Relaxed structures: AgInSe2

In AgInSe2, one Ag atom in 7 was replaced by Mg, Cd or Pb. All runs used one cell of 28 atoms, in which the atoms and the lattice relaxed.

Mg substituting for Ag in AgInSe2 (R-3m), 1 in 7, relaxed in r2SCAN:
{"group": "R-3", "cell": {"a": 10.509, "c": 19.783}, "sites": [["Ag", "18f", 0.0452, 0.8095, 0.6662], ["In", "3b", 0, 0, 0.5], ["In", "18f", 0.0507, 0.813, 0.1657], ["Mg", "3a", 0, 0, 0], ["Se", "6c", 0, 0, 0.2467], ["Se", "18f", 0.0489, 0.8092, 0.4203], ["Se", "18f", 0.0504, 0.8154, 0.9164]]}

Mg substituting for Ag in AgInSe2 (R-3m), 1 in 7, relaxed in PBEsol:
{"group": "R-3", "cell": {"a": 10.43, "c": 19.408}, "sites": [["Ag", "18f", 0.0459, 0.809, 0.6661], ["In", "3b", 0, 0, 0.5], ["In", "18f", 0.0511, 0.8134, 0.1657], ["Mg", "3a", 0, 0, 0], ["Se", "6c", 0, 0, 0.2494], ["Se", "18f", 0.0487, 0.8097, 0.4174], ["Se", "18f", 0.0513, 0.8136, 0.9182]]}

Cd substituting for Ag in AgInSe2 (R-3m), 1 in 7, relaxed in r2SCAN:
{"group": "R-3", "cell": {"a": 10.521, "c": 19.869}, "sites": [["Ag", "18f", 0.0443, 0.8096, 0.6663], ["Cd", "3a", 0, 0, 0], ["In", "3b", 0, 0, 0.5], ["In", "18f", 0.0514, 0.8132, 0.1657], ["Se", "6c", 0, 0, 0.2462], ["Se", "18f", 0.0478, 0.8092, 0.4202], ["Se", "18f", 0.0504, 0.8117, 0.9149]]}

Cd substituting for Ag in AgInSe2 (R-3m), 1 in 7, relaxed in PBEsol:
{"group": "R-3", "cell": {"a": 10.449, "c": 19.431}, "sites": [["Ag", "18f", 0.045, 0.2357, 0.6663], ["Cd", "3a", 0, 0, 0], ["In", "3b", 0, 0, 0.5], ["In", "18f", 0.0517, 0.2381, 0.1655], ["Se", "6c", 0, 0, 0.249], ["Se", "18f", 0.0479, 0.2381, 0.4172], ["Se", "18f", 0.0511, 0.2412, 0.9172]]}

Pb substituting for Ag in AgInSe2 (R-3m), 1 in 7, relaxed in r2SCAN:
{"group": "R-3", "cell": {"a": 10.555, "c": 20.109}, "sites": [["Ag", "18f", 0.0419, 0.2328, 0.6669], ["In", "3b", 0, 0, 0.5], ["In", "18f", 0.0559, 0.2402, 0.1656], ["Pb", "3a", 0, 0, 0], ["Se", "6c", 0, 0, 0.2444], ["Se", "18f", 0.0453, 0.2378, 0.4197], ["Se", "18f", 0.0525, 0.2479, 0.9125]]}

Pb substituting for Ag in AgInSe2 (R-3m), 1 in 7, relaxed in PBEsol:
{"group": "R-3", "cell": {"a": 10.471, "c": 19.681}, "sites": [["Ag", "18f", 0.0424, 0.234, 0.6667], ["In", "3b", 0, 0, 0.5], ["In", "18f", 0.0575, 0.2401, 0.1651], ["Pb", "3a", 0, 0, 0], ["Se", "6c", 0, 0, 0.2473], ["Se", "18f", 0.0451, 0.2373, 0.4169], ["Se", "18f", 0.0537, 0.2507, 0.9148]]}
